Relaxed structures: SrTiH4

In SrTiH4, every Sr atom was replaced by Ca, Ba or Pb. Each began in the structure of SrTiH4, and the atoms and the lattice relaxed within its symmetry.

SrTiH4 (R-3m), relaxed in PBEsol (our DFT code):
{"group": "R-3m", "cell": {"a": 3.473, "c": 17.864}, "sites": [["H", "6c", 0, 0, 0.1034], ["H", "6c", 0, 0, 0.3572], ["Sr", "3b", 0, 0, 0.5], ["Ti", "3a", 0, 0, 0]]}

SrTiH4 (R-3m), relaxed in optB88-vdW (VASP):
{"group": "R-3m", "cell": {"a": 3.527, "c": 17.95}, "sites": [["H", "6c", 0, 0, 0.1043], ["H", "6c", 0, 0, 0.357], ["Sr", "3b", 0, 0, 0.5], ["Ti", "3a", 0, 0, 0]]}

SrTiH4 (R-3m), relaxed in rMS-RPBEl (VASP):
{"group": "R-3m", "cell": {"a": 3.556, "c": 18.105}, "sites": [["H", "6c", 0, 0, 0.104], ["H", "6c", 0, 0, 0.3579], ["Sr", "3b", 0, 0, 0.5], ["Ti", "3a", 0, 0, 0]]}

SrTiH4 (R-3m), relaxed in HISS (our DFT code):
{"group": "R-3m", "cell": {"a": 3.488, "c": 17.897}, "sites": [["H", "6c", 0, 0, 0.1037], ["H", "6c", 0, 0, 0.3591], ["Sr", "3b", 0, 0, 0.5], ["Ti", "3a", 0, 0, 0]]}

SrTiH4 (R-3m), relaxed in vdW-DF-cx (SIESTA):
{"group": "R-3m", "cell": {"a": 3.492, "c": 17.859}, "sites": [["H", "6c", 0, 0, 0.104], ["H", "6c", 0, 0, 0.3576], ["Sr", "3b", 0, 0, 0.5], ["Ti", "3a", 0, 0, 0]]}

CaTiH4 (R-3m), relaxed in optB88-vdW (VASP):
{"group": "R-3m", "cell": {"a": 3.38, "c": 17.086}, "sites": [["Ca", "3b", 0, 0, 0.5], ["H", "6c", 0, 0, 0.1103], ["H", "6c", 0, 0, 0.3618], ["Ti", "3a", 0, 0, 0]]}

CaTiH4 (R-3m), relaxed in r2SCAN (our DFT code):
{"group": "R-3m", "cell": {"a": 3.377, "c": 17.125}, "sites": [["Ca", "3b", 0, 0, 0.5], ["H", "6c", 0, 0, 0.1096], ["H", "6c", 0, 0, 0.3617], ["Ti", "3a", 0, 0, 0]]}

CaTiH4 (R-3m), relaxed in HSE06 (our DFT code):
{"group": "R-3m", "cell": {"a": 3.361, "c": 17.111}, "sites": [["Ca", "3b", 0, 0, 0.5], ["H", "6c", 0, 0, 0.1093], ["H", "6c", 0, 0, 0.3624], ["Ti", "3a", 0, 0, 0]]}

CaTiH4 (R-3m), relaxed in HISS (our DFT code):
{"group": "R-3m", "cell": {"a": 3.352, "c": 17.088}, "sites": [["Ca", "3b", 0, 0, 0.5], ["H", "6c", 0, 0, 0.1094], ["H", "6c", 0, 0, 0.3628], ["Ti", "3a", 0, 0, 0]]}

BaTiH4 (R-3m), relaxed in optB88-vdW (VASP):
{"group": "R-3m", "cell": {"a": 3.546, "c": 19.522}, "sites": [["Ba", "3b", 0, 0, 0.5], ["H", "6c", 0, 0, 0.0945], ["H", "6c", 0, 0, 0.355], ["Ti", "3a", 0, 0, 0]]}

BaTiH4 (R-3m), relaxed in rMS-RPBEl (VASP):
{"group": "R-3m", "cell": {"a": 3.587, "c": 19.447}, "sites": [["Ba", "3b", 0, 0, 0.5], ["H", "6c", 0, 0, 0.0954], ["H", "6c", 0, 0, 0.3564], ["Ti", "3a", 0, 0, 0]]}

BaTiH4 (R-3m), relaxed in HSE06 (our DFT code):
{"group": "R-3m", "cell": {"a": 3.538, "c": 19.31}, "sites": [["Ba", "3b", 0, 0, 0.5], ["H", "6c", 0, 0, 0.0948], ["H", "6c", 0, 0, 0.3568], ["Ti", "3a", 0, 0, 0]]}

BaTiH4 (R-3m), relaxed in HISS (our DFT code):
{"group": "R-3m", "cell": {"a": 3.538, "c": 19.233}, "sites": [["Ba", "3b", 0, 0, 0.5], ["H", "6c", 0, 0, 0.0949], ["H", "6c", 0, 0, 0.3571], ["Ti", "3a", 0, 0, 0]]}

PbTiH4 (R-3m), unstable to distortion according to a learned potential, relaxed in optB88-vdW (VASP):
{"group": "R-3m", "cell": {"a": 3.283, "c": 21.627}, "sites": [["H", "6c", 0, 0, 0.0846], ["H", "6c", 0, 0, 0.3407], ["Pb", "3b", 0, 0, 0.5], ["Ti", "3a", 0, 0, 0]]}

PbTiH4 (R-3m), unstable to distortion according to a learned potential, relaxed in HSE06 (our DFT code):
{"group": "R-3m", "cell": {"a": 3.231, "c": 21.836}, "sites": [["H", "6c", 0, 0, 0.0828], ["H", "6c", 0, 0, 0.3487], ["Pb", "3b", 0, 0, 0.5], ["Ti", "3a", 0, 0, 0]]}

PbTiH4 (R-3m), unstable to distortion according to a learned potential, relaxed in HISS (our DFT code):
{"group": "R-3m", "cell": {"a": 3.226, "c": 21.91}, "sites": [["H", "6c", 0, 0, 0.0818], ["H", "6c", 0, 0, 0.3469], ["Pb", "3b", 0, 0, 0.5], ["Ti", "3a", 0, 0, 0]]}

PbTiH4 (R-3m), unstable to distortion according to a learned potential, relaxed in vdW-DF-cx (SIESTA):
{"group": "R-3m", "cell": {"a": 3.246, "c": 21.416}, "sites": [["H", "6c", 0, 0, 0.0853], ["H", "6c", 0, 0, 0.3505], ["Pb", "3b", 0, 0, 0.5], ["Ti", "3a", 0, 0, 0]]}

CaTiH4 (R-3m), held on the lattice of SrTiH4, relaxed in PBEsol (our DFT code):
{"group": "R-3m", "cell": {"a": 3.473, "c": 17.864}, "sites": [["Ca", "3b", 0, 0, 0.5], ["H", "6c", 0, 0, 0.1082], ["H", "6c", 0, 0, 0.3596], ["Ti", "3a", 0, 0, 0]]}

CaTiH4 (R-3m), held on the lattice of SrTiH4, relaxed in optB88-vdW (VASP):
{"group": "R-3m", "cell": {"a": 3.526, "c": 17.95}, "sites": [["Ca", "3b", 0, 0, 0.5], ["H", "6c", 0, 0, 0.1097], ["H", "6c", 0, 0, 0.3604], ["Ti", "3a", 0, 0, 0]]}

CaTiH4 (R-3m), held on the lattice of SrTiH4, relaxed in r2SCAN (our DFT code):
{"group": "R-3m", "cell": {"a": 3.517, "c": 17.972}, "sites": [["Ca", "3b", 0, 0, 0.5], ["H", "6c", 0, 0, 0.109], ["H", "6c", 0, 0, 0.3603], ["Ti", "3a", 0, 0, 0]]}

CaTiH4 (R-3m), held on the lattice of SrTiH4, relaxed in HSE06 (our DFT code):
{"group": "R-3m", "cell": {"a": 3.497, "c": 17.932}, "sites": [["Ca", "3b", 0, 0, 0.5], ["H", "6c", 0, 0, 0.1086], ["H", "6c", 0, 0, 0.361], ["Ti", "3a", 0, 0, 0]]}

CaTiH4 (R-3m), held on the lattice of SrTiH4, relaxed in HISS (our DFT code):
{"group": "R-3m", "cell": {"a": 3.488, "c": 17.897}, "sites": [["Ca", "3b", 0, 0, 0.5], ["H", "6c", 0, 0, 0.1089], ["H", "6c", 0, 0, 0.3615], ["Ti", "3a", 0, 0, 0]]}
